Relaxed structures: Rh3Sn

In Rh3Sn, one Sn atom in 8 was replaced by Ga, Cd or Bi. All runs used one cell of 32 atoms, in which the atoms and the lattice relaxed.

Ga substituting for Sn in Rh3Sn (I4/mmm), 1 in 8, relaxed in r2SCAN (VASP):
{"group": "I4/mmm", "cell": {"a": 7.964, "c": 15.135}, "sites": [["Ga", "2a", 0, 0, 0], ["Rh", "4d", 0, 0.5, 0.25], ["Rh", "4e", 0, 0, 0.2503], ["Rh", "8h", 0.2454, 0.2454, 0], ["Rh", "16n", 0, 0.2446, 0.1224], ["Rh", "16n", 0, 0.2507, 0.3757], ["Sn", "2b", 0, 0, 0.5], ["Sn", "4c", 0, 0.5, 0], ["Sn", "8f", 0.25, 0.25, 0.25]]}

Ga substituting for Sn in Rh3Sn (I4/mmm), 1 in 8, relaxed in PBEsol (VASP):
{"group": "I4/mmm", "cell": {"a": 7.904, "c": 15.082}, "sites": [["Ga", "2a", 0, 0, 0], ["Rh", "4d", 0, 0.5, 0.25], ["Rh", "4e", 0, 0, 0.2504], ["Rh", "8h", 0.2456, 0.2456, 0], ["Rh", "16n", 0, 0.245, 0.1226], ["Rh", "16n", 0, 0.2507, 0.3757], ["Sn", "2b", 0, 0, 0.5], ["Sn", "4c", 0, 0.5, 0], ["Sn", "8f", 0.25, 0.25, 0.25]]}

Cd substituting for Sn in Rh3Sn (I4/mmm), 1 in 8, relaxed in r2SCAN (VASP):
{"group": "I4/mmm", "cell": {"a": 7.981, "c": 15.216}, "sites": [["Cd", "2a", 0, 0, 0], ["Rh", "4d", 0, 0.5, 0.25], ["Rh", "4e", 0, 0, 0.2497], ["Rh", "8h", 0.2499, 0.2499, 0.5], ["Rh", "16n", 0, 0.2498, 0.3749], ["Rh", "16n", 0, 0.2511, 0.126], ["Sn", "2b", 0, 0, 0.5], ["Sn", "4c", 0, 0.5, 0], ["Sn", "8f", 0.25, 0.25, 0.25]]}

Cd substituting for Sn in Rh3Sn (I4/mmm), 1 in 8, relaxed in PBEsol (VASP):
{"group": "I4/mmm", "cell": {"a": 7.919, "c": 15.16}, "sites": [["Cd", "2a", 0, 0, 0], ["Rh", "4d", 0, 0.5, 0.25], ["Rh", "4e", 0, 0, 0.2497], ["Rh", "8h", 0.2499, 0.2499, 0.5], ["Rh", "16n", 0, 0.2498, 0.3749], ["Rh", "16n", 0, 0.2508, 0.1257], ["Sn", "2b", 0, 0, 0.5], ["Sn", "4c", 0, 0.5, 0], ["Sn", "8f", 0.25, 0.25, 0.25]]}

Bi substituting for Sn in Rh3Sn (I4/mmm), 1 in 8, relaxed in r2SCAN (VASP):
{"group": "I4/mmm", "cell": {"a": 8.022, "c": 15.192}, "sites": [["Bi", "2a", 0, 0, 0], ["Rh", "4d", 0, 0.5, 0.25], ["Rh", "4e", 0, 0, 0.2491], ["Rh", "8h", 0.2447, 0.2447, 0.5], ["Rh", "16n", 0, 0.2493, 0.3741], ["Rh", "16n", 0, 0.2532, 0.1259], ["Sn", "2b", 0, 0, 0.5], ["Sn", "4c", 0, 0.5, 0], ["Sn", "8f", 0.25, 0.25, 0.25]]}

Bi substituting for Sn in Rh3Sn (I4/mmm), 1 in 8, relaxed in PBEsol (VASP):
{"group": "I4/mmm", "cell": {"a": 7.956, "c": 15.153}, "sites": [["Bi", "2a", 0, 0, 0], ["Rh", "4d", 0, 0.5, 0.25], ["Rh", "4e", 0, 0, 0.2491], ["Rh", "8h", 0.2452, 0.2452, 0.5], ["Rh", "16n", 0, 0.2492, 0.3742], ["Rh", "16n", 0, 0.2531, 0.1258], ["Sn", "2b", 0, 0, 0.5], ["Sn", "4c", 0, 0.5, 0], ["Sn", "8f", 0.25, 0.25, 0.25]]}
